Relaxed structures: Ca2CdSbBi

Films of Ca2CdSbBi with (100) faces were cut to different thicknesses. Each has the bulk's composition, and bare surfaces. Indices refer to the conventional cell of the ordered crystal (Cmc21). The in-plane lattice was held at the bulk's, and all atoms relaxed.

The (100) surface of Ca2CdSbBi (Cmc21), 4.7 Å film, relaxed in PBEsol:
20
Lattice="7.1625 0 0 0 17.4663 0 0 0 15.3339" pbc="T T F"
Sb 2.021 1.208 5.953
Sb 5.602 16.258 5.953
Cd 4.862 1.529 6.221
Cd 1.281 15.938 6.221
Bi 1.765 6.097 6.41
Bi 5.346 11.37 6.41
Ca 3.689 8.412 7.09
Ca 0.108 9.054 7.09
Ca 6.02 5.269 7.429
Ca 2.439 12.198 7.429
Ca 2.439 3.464 7.905
Ca 6.02 14.002 7.905
Ca 0.108 0.321 8.244
Ca 3.689 17.146 8.244
Bi 5.346 2.636 8.924
Bi 1.765 14.83 8.924
Cd 1.281 7.205 9.113
Cd 4.862 10.262 9.113
Sb 5.602 7.525 9.381
Sb 2.021 9.941 9.381

The (100) surface of Ca2CdSbBi (Cmc21), 7.0 Å film, relaxed in PBEsol:
30
Lattice="7.1625 0 0 0 17.4663 0 0 0 17.6679" pbc="T T F"
Bi 1.922 6.08 6.081
Bi 5.503 11.386 6.081
Cd 4.641 1.225 6.407
Sb 1.874 1.424 6.397
Sb 5.455 16.042 6.397
Cd 1.059 16.241 6.407
Ca 3.786 8.566 6.66
Ca 0.204 8.901 6.66
Ca 6.108 5.123 6.775
Ca 2.527 12.343 6.775
Ca 7.085 0.334 8.834
Bi 5.432 2.953 8.834
Ca 2.19 3.449 8.834
Cd 1.598 6.87 8.834
Sb 5.687 7.434 8.834
Sb 2.105 10.032 8.834
Cd 5.18 10.596 8.834
Ca 5.771 14.017 8.834
Bi 1.851 14.513 8.834
Ca 3.504 17.132 8.834
Ca 6.108 5.123 10.893
Ca 2.527 12.343 10.893
Ca 3.786 8.566 11.007
Ca 0.204 8.901 11.007
Cd 4.641 1.225 11.26
Sb 1.874 1.424 11.271
Sb 5.455 16.042 11.271
Cd 1.059 16.241 11.26
Bi 1.922 6.08 11.587
Bi 5.503 11.386 11.587

The (100) surface of Ca2CdSbBi (Cmc21), 7.0 Å film, relaxed in r2SCAN:
30
Lattice="7.3346 0 0 0 17.7704 0 0 0 17.6679" pbc="T T F"
Bi 1.914 6.277 6.029
Bi 5.582 11.493 6.029
Cd 4.698 1.201 6.43
Sb 1.939 1.428 6.398
Sb 5.607 16.342 6.398
Cd 1.03 16.569 6.43
Ca 3.85 8.695 6.711
Ca 0.183 9.076 6.711
Ca 6.351 5.202 6.794
Ca 2.683 12.569 6.794
Ca 7.25 0.439 8.834
Bi 5.557 3.033 8.834
Ca 2.336 3.439 8.834
Cd 1.608 6.891 8.834
Sb 5.807 7.529 8.834
Sb 2.139 10.241 8.834
Cd 5.275 10.879 8.834
Ca 6.003 14.332 8.834
Bi 1.89 14.738 8.834
Ca 3.582 17.331 8.834
Ca 6.351 5.202 10.874
Ca 2.683 12.569 10.874
Ca 3.85 8.695 10.956
Ca 0.183 9.076 10.956
Cd 4.698 1.201 11.238
Cd 1.03 16.569 11.238
Sb 1.939 1.428 11.27
Sb 5.607 16.342 11.27
Bi 1.914 6.277 11.639
Bi 5.582 11.493 11.639

The (100) surface of Ca2CdSbBi (Cmc21), 9.3 Å film, relaxed in PBEsol:
40
Lattice="7.1625 0 0 0 17.4663 0 0 0 20.0018" pbc="T T F"
Bi 1.836 6.066 6.152
Bi 5.417 11.401 6.152
Sb 1.984 1.298 6.426
Sb 5.565 16.169 6.426
Cd 4.759 1.383 6.575
Cd 1.178 16.084 6.575
Ca 5.929 5.352 6.771
Ca 3.683 8.534 6.76
Ca 0.102 8.932 6.76
Ca 2.348 12.115 6.771
Ca 2.264 3.526 8.606
Ca 5.845 13.941 8.606
Ca 0.018 0.414 8.767
Bi 5.708 3.176 8.779
Bi 2.127 14.291 8.779
Ca 3.599 17.053 8.767
Cd 1.347 6.984 8.869
Cd 4.929 10.482 8.869
Sb 5.604 7.508 8.958
Sb 2.023 9.959 8.958
Sb 2.023 1.225 11.044
Sb 5.604 16.241 11.044
Cd 4.929 1.749 11.133
Cd 1.347 15.718 11.133
Bi 2.127 5.557 11.223
Ca 3.599 8.32 11.235
Ca 0.018 9.147 11.235
Bi 5.708 11.909 11.223
Ca 5.845 5.207 11.396
Ca 2.264 12.259 11.396
Ca 0.102 0.199 13.242
Ca 2.348 3.381 13.23
Ca 5.929 14.085 13.23
Ca 3.683 17.267 13.242
Cd 1.178 7.35 13.427
Cd 4.759 10.116 13.427
Sb 5.565 7.436 13.576
Sb 1.984 10.031 13.576
Bi 5.417 2.667 13.85
Bi 1.836 14.799 13.85

The (100) surface of Ca2CdSbBi (Cmc21), 9.3 Å film, relaxed in r2SCAN:
40
Lattice="7.3346 0 0 0 17.7704 0 0 0 20.0018" pbc="T T F"
Bi 1.859 6.226 6.12
Bi 5.527 11.544 6.12
Sb 2.047 1.328 6.439
Sb 5.714 16.443 6.439
Cd 4.826 1.334 6.541
Cd 1.158 16.436 6.541
Ca 6.19 5.441 6.815
Ca 3.775 8.651 6.759
Ca 0.108 9.119 6.759
Ca 2.523 12.329 6.815
Ca 2.35 3.589 8.616
Ca 6.017 14.181 8.616
Bi 5.753 3.199 8.748
Bi 2.086 14.571 8.748
Ca 0.009 0.477 8.767
Ca 3.676 17.293 8.767
Cd 1.36 7.102 8.861
Sb 5.76 7.657 8.948
Sb 2.093 10.113 8.948
Cd 5.027 10.669 8.861
Sb 2.093 1.228 11.054
Cd 5.027 1.784 11.141
Cd 1.36 15.987 11.141
Sb 5.76 16.542 11.054
Ca 3.676 8.408 11.235
Ca 0.009 9.363 11.235
Bi 2.086 5.686 11.254
Bi 5.753 12.084 11.254
Ca 6.017 5.296 11.386
Ca 2.35 12.474 11.386
Ca 0.108 0.234 13.242
Ca 2.523 3.444 13.187
Ca 6.19 14.326 13.187
Ca 3.775 17.537 13.242
Cd 1.158 7.551 13.461
Cd 4.826 10.219 13.461
Sb 5.714 7.557 13.563
Sb 2.047 10.213 13.563
Bi 5.527 2.659 13.882
Bi 1.859 15.111 13.882
